Relaxed structures: OsRuAl4

Shear strain was applied to OsRuAl4 between [010] and [100]. The strain is the decrease of the right angle between them, in hundredths of a radian. Indices refer to the conventional cell of the ordered crystal (C2/m). On the tetragonal axes of the simpler crystal in which Ru and Os aren't told apart, [010] is of the type <100> and [100] is of the type <101>. Only the atoms relaxed in the strained cells.

OsRuAl4 (C2/m), +1.2% shear strain between [010] and [100], relaxed in PBEsol (VASP):
{"group": "P-1", "cell": {"a": 3.141, "b": 4.713, "c": 6.277, "alpha": 109.35, "beta": 90.24, "gamma": 108.78}, "sites": [["Al", "2i", 0.3385, 0.6773, 0.1708], ["Al", "2i", 0.3405, 0.6812, 0.6688], ["Os", "1a", 0, 0, 0], ["Ru", "1b", 0, 0, 0.5]]}

OsRuAl4 (C2/m), +1.2% shear strain between [010] and [100], relaxed in PBE (CP2K):
{"group": "P-1", "cell": {"a": 3.166, "b": 4.732, "c": 6.327, "alpha": 109.43, "beta": 90.24, "gamma": 108.85}, "sites": [["Al", "2i", 0.338, 0.6762, 0.1701], ["Al", "2i", 0.3397, 0.6796, 0.6688], ["Os", "1a", 0, 0, 0], ["Ru", "1b", 0, 0, 0.5]]}

OsRuAl4 (C2/m), +2.4% shear strain between [010] and [100], relaxed in PBEsol (VASP):
{"group": "P-1", "cell": {"a": 3.141, "b": 4.696, "c": 6.277, "alpha": 109.34, "beta": 90.48, "gamma": 108.16}, "sites": [["Al", "2i", 0.3384, 0.6773, 0.1708], ["Al", "2i", 0.3404, 0.6812, 0.6688], ["Os", "1a", 0, 0, 0], ["Ru", "1b", 0, 0, 0.5]]}

OsRuAl4 (C2/m), +2.4% shear strain between [010] and [100], relaxed in PBE (CP2K):
{"group": "P-1", "cell": {"a": 3.166, "b": 4.714, "c": 6.327, "alpha": 109.42, "beta": 90.48, "gamma": 108.24}, "sites": [["Al", "2i", 0.3378, 0.6762, 0.1701], ["Al", "2i", 0.3396, 0.6796, 0.6689], ["Os", "1a", 0, 0, 0], ["Ru", "1b", 0, 0, 0.5]]}

OsRuAl4 (C2/m), +3.6% shear strain between [010] and [100], relaxed in PBEsol (VASP):
{"group": "P-1", "cell": {"a": 3.142, "b": 4.678, "c": 6.277, "alpha": 109.33, "beta": 90.72, "gamma": 107.55}, "sites": [["Al", "2i", 0.3382, 0.6772, 0.1709], ["Al", "2i", 0.3404, 0.6812, 0.6689], ["Os", "1a", 0, 0, 0], ["Ru", "1b", 0, 0, 0.5]]}

OsRuAl4 (C2/m), +3.6% shear strain between [010] and [100], relaxed in PBE (CP2K):
{"group": "P-1", "cell": {"a": 3.166, "b": 4.697, "c": 6.327, "alpha": 109.41, "beta": 90.72, "gamma": 107.62}, "sites": [["Al", "2i", 0.3377, 0.6762, 0.1702], ["Al", "2i", 0.3396, 0.6796, 0.6689], ["Os", "1a", 0, 0, 0], ["Ru", "1b", 0, 0, 0.5]]}
